Relaxed structures: BaMgBiH

Films of BaMgBiH with (11-20) faces were cut to different thicknesses. Each has the bulk's composition, and bare surfaces. Indices refer to the conventional cell of the ordered crystal (P3m1). The in-plane lattice was held at the bulk's, and all atoms relaxed.

The (11-20) surface of BaMgBiH (P3m1), 4.8 Å film, relaxed in HSE06:
8
Lattice="5.3032 0 0 0 8.3538 0 0 0 15.4052" pbc="T T F"
H 0.534 1.689 6.087
Mg 2.307 1.22 6.434
Bi 2.783 6.77 6.532
Ba 5.274 4.244 6.914
Ba 5.274 0.067 8.491
Bi 2.783 2.593 8.873
Mg 2.307 5.397 8.971
H 0.534 5.866 9.319

The (11-20) surface of BaMgBiH (P3m1), 4.8 Å film, relaxed in PBEsol:
8
Lattice="5.1034 0 0 0 8.3319 0 0 0 15.4052" pbc="T T F"
H 0.443 1.657 6.138
Mg 2.271 1.235 6.409
Bi 2.677 6.754 6.524
Ba 5.096 4.242 6.931
Ba 5.096 0.076 8.474
Bi 2.677 2.588 8.881
Mg 2.271 5.4 8.996
H 0.443 5.822 9.268

The (11-20) surface of BaMgBiH (P3m1), 4.8 Å film, relaxed in r2SCAN:
8
Lattice="5.3384 0 0 0 8.3615 0 0 0 15.4052" pbc="T T F"
H 0.55 1.69 6.088
Mg 2.313 1.211 6.436
Bi 2.803 6.781 6.544
Ba 5.305 4.255 6.9
Ba 5.305 0.074 8.506
Bi 2.803 2.6 8.861
Mg 2.313 5.392 8.969
H 0.55 5.87 9.317

The (11-20) surface of BaMgBiH (P3m1), 7.2 Å film, relaxed in HSE06:
12
Lattice="5.3032 0 0 0 8.3538 0 0 0 17.8105" pbc="T T F"
H 1.036 2.168 5.564
Bi 2.673 6.709 6.328
Mg 2.133 1.083 6.486
Ba 5.296 4.323 6.567
Bi 2.803 2.614 8.905
H 0.336 5.393 8.905
Mg 2.31 5.546 8.905
Ba 4.968 8.002 8.905
Ba 5.296 4.323 11.243
Mg 2.133 1.083 11.325
Bi 2.673 6.709 11.482
H 1.036 2.168 12.246

The (11-20) surface of BaMgBiH (P3m1), 7.2 Å film, relaxed in PBEsol:
12
Lattice="5.1034 0 0 0 8.3319 0 0 0 17.8105" pbc="T T F"
H 1.026 2.207 5.492
Bi 2.567 6.689 6.337
Mg 2.058 1.084 6.45
Ba 5.079 4.286 6.589
Bi 2.661 2.585 8.905
H 0.259 5.376 8.905
Mg 2.262 5.514 8.905
Ba 4.82 7.987 8.905
Ba 5.079 4.286 11.221
Mg 2.058 1.084 11.361
Bi 2.567 6.689 11.474
H 1.026 2.207 12.319

The (11-20) surface of BaMgBiH (P3m1), 7.2 Å film, relaxed in r2SCAN:
12
Lattice="5.3384 0 0 0 8.3615 0 0 0 17.8105" pbc="T T F"
H 1.047 2.164 5.571
Bi 2.685 6.718 6.337
Mg 2.153 1.087 6.491
Ba 5.322 4.332 6.555
Bi 2.83 2.617 8.905
H 0.355 5.396 8.905
Mg 2.313 5.54 8.905
Ba 4.999 8.015 8.905
Mg 2.153 1.087 11.319
Ba 5.322 4.332 11.256
Bi 2.685 6.718 11.473
H 1.047 2.164 12.239

The (11-20) surface of BaMgBiH (P3m1), 9.6 Å film, relaxed in HSE06:
16
Lattice="5.3032 0 0 0 8.3538 0 0 0 20.2157" pbc="T T F"
H 1.024 2.241 5.39
Mg 2.096 1.133 6.318
Bi 2.705 6.779 6.474
Ba 0.034 4.396 6.568
Bi 2.806 2.636 8.688
H 0.366 5.421 9.02
Mg 2.317 5.502 8.996
Ba 5.146 8.091 9.003
H 0.366 1.244 11.196
Mg 2.317 1.325 11.22
Ba 5.146 3.914 11.213
Bi 2.806 6.813 11.528
Ba 0.034 0.219 13.647
Bi 2.705 2.602 13.742
Mg 2.096 5.31 13.898
H 1.024 6.418 14.826

The (11-20) surface of BaMgBiH (P3m1), 9.6 Å film, relaxed in PBEsol:
16
Lattice="5.1034 0 0 0 8.3319 0 0 0 20.2157" pbc="T T F"
H 0.993 2.281 5.33
Mg 1.998 1.132 6.29
Bi 2.612 6.769 6.486
Ba 0.022 4.37 6.583
Bi 2.682 2.607 8.683
H 0.296 5.403 9.01
Mg 2.277 5.474 8.995
Ba 4.99 8.068 9.018
H 0.296 1.237 11.206
Mg 2.277 1.308 11.221
Ba 4.99 3.902 11.197
Bi 2.682 6.773 11.533
Ba 0.022 0.204 13.632
Bi 2.612 2.604 13.729
Mg 1.998 5.298 13.926
H 0.993 6.447 14.886

The (11-20) surface of BaMgBiH (P3m1), 9.6 Å film, relaxed in r2SCAN:
16
Lattice="5.3384 0 0 0 8.3615 0 0 0 20.2157" pbc="T T F"
H 1.038 2.233 5.399
Mg 2.124 1.137 6.328
Bi 2.714 6.786 6.477
Ba 0.026 4.403 6.556
Bi 2.828 2.641 8.695
H 0.383 5.427 9.017
Mg 2.319 5.503 8.994
Ba 5.171 8.104 8.995
H 0.383 1.246 11.199
Mg 2.319 1.322 11.221
Ba 5.171 3.923 11.221
Bi 2.828 6.822 11.521
Ba 0.026 0.222 13.66
Bi 2.714 2.605 13.739
Mg 2.124 5.318 13.888
H 1.038 6.414 14.817

The (11-20) surface of BaMgBiH (P3m1), 12.0 Å film, relaxed in HSE06:
20
Lattice="5.3032 0 0 0 8.3538 0 0 0 22.621" pbc="T T F"
H 1.095 2.289 5.431
Mg 2.136 1.163 6.369
Bi 2.712 6.8 6.372
Ba 0.013 4.412 6.544
Bi 2.819 2.65 8.78
Mg 2.314 5.507 8.867
H 0.365 5.438 8.957
Ba 5.161 8.139 8.973
H 0.36 1.305 11.31
Mg 2.272 1.317 11.31
Ba 5.237 4.055 11.31
Bi 2.785 6.849 11.31
Ba 5.161 8.139 13.648
H 0.365 5.438 13.664
Bi 2.819 2.65 13.841
Mg 2.314 5.507 13.754
Ba 0.013 4.412 16.077
Bi 2.712 6.8 16.249
Mg 2.136 1.163 16.252
H 1.095 2.289 17.19

The (11-20) surface of BaMgBiH (P3m1), 12.0 Å film, relaxed in PBEsol:
20
Lattice="5.1034 0 0 0 8.3319 0 0 0 22.621" pbc="T T F"
H 1.1 2.341 5.365
Mg 2.051 1.164 6.342
Bi 2.613 6.786 6.39
Ba 0.002 4.377 6.564
Bi 2.696 2.625 8.773
Mg 2.265 5.479 8.875
H 0.288 5.418 8.961
Ba 4.996 8.115 8.986
H 0.278 1.297 11.31
Mg 2.219 1.319 11.31
Ba 5.049 4.045 11.31
Bi 2.664 6.826 11.31
Ba 4.996 8.115 13.635
H 0.288 5.418 13.66
Mg 2.265 5.479 13.746
Bi 2.696 2.625 13.848
Ba 0.002 4.377 16.056
Bi 2.613 6.786 16.231
Mg 2.051 1.164 16.279
H 1.1 2.341 17.256

The (11-20) surface of BaMgBiH (P3m1), 12.0 Å film, relaxed in r2SCAN:
20
Lattice="5.3384 0 0 0 8.3615 0 0 0 22.621" pbc="T T F"
H 1.111 2.286 5.434
Mg 2.162 1.169 6.376
Bi 2.72 6.809 6.379
Ba 0.005 4.421 6.529
Bi 2.839 2.654 8.784
Mg 2.317 5.507 8.87
H 0.381 5.442 8.952
Ba 5.189 8.15 8.967
H 0.378 1.304 11.31
Mg 2.281 1.313 11.31
Ba 5.264 4.056 11.31
Bi 2.806 6.853 11.31
H 0.381 5.442 13.669
Ba 5.189 8.15 13.654
Bi 2.839 2.654 13.837
Mg 2.317 5.507 13.751
Ba 0.005 4.421 16.092
Mg 2.162 1.169 16.245
Bi 2.72 6.809 16.242
H 1.111 2.286 17.187
